Relaxed structures: Li2SiO3

Films of Li2SiO3 with (110) faces were cut to different thicknesses. Each has the bulk's composition, and bare surfaces. The in-plane lattice was held at the bulk's, and all atoms relaxed.

The (110) surface of Li2SiO3 (Cmc21), 4.7 Å film, relaxed in r2SCAN (VASP):
12
Lattice="4.6514 0 0 0 5.3894 0 0 0 17.5028" pbc="T T F"
Li 4.327 0.521 6.385
O 4.625 2.25 6.51
Si 0.047 3.103 7.829
O 4.21 4.669 7.799
O 1.594 3.171 8.444
Li 2.429 4.874 8.398
Li 0.104 0.567 9.104
O 3.92 2.27 9.059
O 1.884 0.772 9.704
Si 2.373 2.337 9.674
O 2.299 3.19 10.992
Li 2.002 4.919 11.118

The (110) surface of Li2SiO3 (Cmc21), 4.7 Å film, relaxed in PBEsol (Quantum ESPRESSO):
12
Lattice="4.6685 0 0 0 5.4062 0 0 0 17.5028" pbc="T T F"
Li 4.355 0.532 6.395
O 4.618 2.263 6.502
Si 0.043 3.115 7.828
O 4.232 4.692 7.801
O 1.611 3.172 8.422
Li 2.438 4.881 8.388
Li 0.104 0.577 9.114
O 3.945 2.285 9.081
O 1.898 0.766 9.701
Si 2.377 2.343 9.675
O 2.284 3.194 11.001
Li 2.02 4.926 11.108

The (110) surface of Li2SiO3 (Cmc21), 9.3 Å film, relaxed in r2SCAN (VASP):
24
Lattice="4.6514 0 0 0 5.3894 0 0 0 22.1698" pbc="T T F"
Li 4.395 0.548 6.458
O 4.444 2.276 6.618
O 4.249 4.723 7.831
Si 0.035 3.159 7.889
Li 2.394 4.916 8.198
O 1.642 3.177 8.357
O 3.985 2.472 9.283
Li 0.037 0.433 9.473
O 1.958 0.751 9.497
Si 2.345 2.304 9.585
O 1.992 3.04 10.964
Li 2.339 4.958 11.042
Li 0.014 3.202 11.128
O 4.318 5.121 11.206
Si 0.02 0.467 12.585
O 4.283 2.02 12.673
Li 2.362 2.338 12.697
O 1.659 0.3 12.887
O 3.968 4.984 13.813
Li 0.068 3.245 13.972
O 1.923 3.438 14.339
Si 2.361 5.002 14.281
O 2.118 0.496 15.552
Li 2.069 2.223 15.712

The (110) surface of Li2SiO3 (Cmc21), 9.3 Å film, relaxed in PBEsol (Quantum ESPRESSO):
24
Lattice="4.6685 0 0 0 5.4062 0 0 0 22.1698" pbc="T T F"
Li 4.429 0.55 6.485
O 4.447 2.279 6.603
O 4.263 4.733 7.836
Si 0.029 3.16 7.882
Li 2.418 4.919 8.216
O 1.65 3.181 8.34
O 3.999 2.47 9.287
Li 0.037 0.426 9.475
O 1.958 0.747 9.499
Si 2.347 2.307 9.582
O 1.992 3.056 10.962
Li 2.353 4.975 11.046
Li 0.019 3.211 11.123
O 4.326 5.131 11.208
Si 0.013 0.473 12.588
O 4.292 2.034 12.671
Li 2.371 2.354 12.695
O 1.665 0.31 12.883
O 3.984 5.006 13.829
Li 0.084 3.267 13.954
O 1.929 3.453 14.333
Si 2.363 5.026 14.288
O 2.113 0.501 15.566
Li 2.095 2.23 15.684

The (110) surface of Li2SiO3 (Cmc21), 14.0 Å film, relaxed in r2SCAN (VASP):
36
Lattice="4.6514 0 0 0 5.3894 0 0 0 26.8367" pbc="T T F"
Li 4.391 0.524 6.478
O 4.42 2.256 6.615
Si 0.027 3.132 7.888
O 4.243 4.699 7.853
Li 2.387 4.892 8.213
O 1.64 3.142 8.334
O 3.982 2.44 9.281
Li 0.008 0.408 9.502
O 1.947 0.732 9.515
Si 2.34 2.287 9.576
O 1.984 3.052 10.935
Li 2.331 4.95 11.052
Li 0.042 3.209 11.156
O 4.292 5.101 11.278
Si 0.023 0.514 12.607
O 4.29 2.061 12.646
Li 2.376 2.372 12.656
O 1.673 0.358 12.889
O 3.999 5.134 13.948
Li 0.05 3.12 14.181
O 1.965 3.431 14.191
Si 2.348 4.977 14.23
O 1.966 0.391 15.559
Li 2.368 2.283 15.681
Li 0.005 0.542 15.785
O 4.309 2.44 15.902
Si 0.014 3.205 17.261
O 4.272 4.76 17.322
Li 2.334 5.084 17.335
O 1.656 3.052 17.555
O 3.966 2.349 18.503
Li 0.061 0.6 18.624
Si 2.352 2.36 18.949
O 1.918 0.793 18.983
O 2.094 3.236 20.222
Li 2.065 4.968 20.358

The (110) surface of Li2SiO3 (Cmc21), 14.0 Å film, relaxed in PBEsol (Quantum ESPRESSO):
36
Lattice="4.6685 0 0 0 5.4062 0 0 0 26.8367" pbc="T T F"
Li 4.417 0.548 6.495
O 4.424 2.281 6.59
Si 0.021 3.152 7.873
O 4.26 4.728 7.851
Li 2.407 4.909 8.22
O 1.648 3.159 8.31
O 3.998 2.453 9.277
Li 0.025 0.417 9.503
O 1.951 0.74 9.511
Si 2.344 2.304 9.565
O 1.986 3.078 10.927
Li 2.353 4.976 11.045
Li 0.034 3.224 11.153
O 4.304 5.118 11.271
Si 0.017 0.517 12.606
O 4.302 2.071 12.646
Li 2.38 2.383 12.645
O 1.679 0.363 12.882
O 4.014 5.146 13.955
Li 0.046 3.126 14.192
O 1.968 3.438 14.191
Si 2.351 4.991 14.23
O 1.97 0.391 15.566
Li 2.369 2.285 15.684
Li 0.019 0.533 15.791
O 4.32 2.431 15.91
Si 0.01 3.205 17.272
O 4.286 4.769 17.325
Li 2.36 5.092 17.333
O 1.663 3.056 17.56
O 3.982 2.35 18.526
Li 0.072 0.6 18.616
O 1.926 0.781 18.986
Si 2.355 2.357 18.963
O 2.09 3.228 20.246
Li 2.082 4.961 20.342
